Tetragonal Ba2PNbO6 from first principles

This crystal was built from Ba2SbNbO6 (P4/mmm; itself made from SrTiO3 by substitution) by replacing Sb by As, then replacing As by P.

Method
We optimised the atoms and lattice with plane-wave PBE in VASP, keeping the symmetry. For comparison we relaxed it with the machine-learned potential MACE-MPA-0.

Computing times, on virtual CPUs of a shared server
Method | k-points | One run
PBE (VASP) | 7×7×4 | 2 min on 1 CPU
SCAN (VASP) | 7×7×4 | 2.7 min on 2 CPUs
MACE-MPA-0 | n/a | under 1 s on 1 CPU
One run is the wall time to compute the 10-atom cell from scratch, at fixed geometry with those k-points, plus any analysis of its bands, orbitals and charges, which differs between methods.

A machine-learned potential finds that this structure, once disturbed, distorts and gains at least 282 meV per atom. The density of states is a broadened average over interpolated bands, and can be 20% or more from the value at the Fermi level itself. The formation energy's elemental references include orthorhombic P.

Properties
Method | Formation energy (eV/atom) | Volume per atom (Å³) | Bulk modulus (GPa) | Density of states at E_F (states/eV per atom)
PBE | −2.371 | 13.94 | n/a | 0.06
MACE-MPA-0 | −2.444 | 14.85 | 111 | n/a

It has no band gap in PBE, and the states at the Fermi level are mainly Nb d and O p.

Stability
At 0 K, MACE-MPA-0 finds it unstable, with imaginary vibration at the zone centre (down to 705i cm⁻¹).

Structure
The crystal is tetragonal, P4/mmm (No. 123), with a = 4.076 Å, c = 8.391 Å. Its sites are O 2f (0, 1/2, 0), 2h (1/2, 1/2, 0.264), 2e (0, 1/2, 1/2); Nb 1d (1/2, 1/2, 1/2); P 1c (1/2, 1/2, 0); Ba 2g (0, 0, 0.232).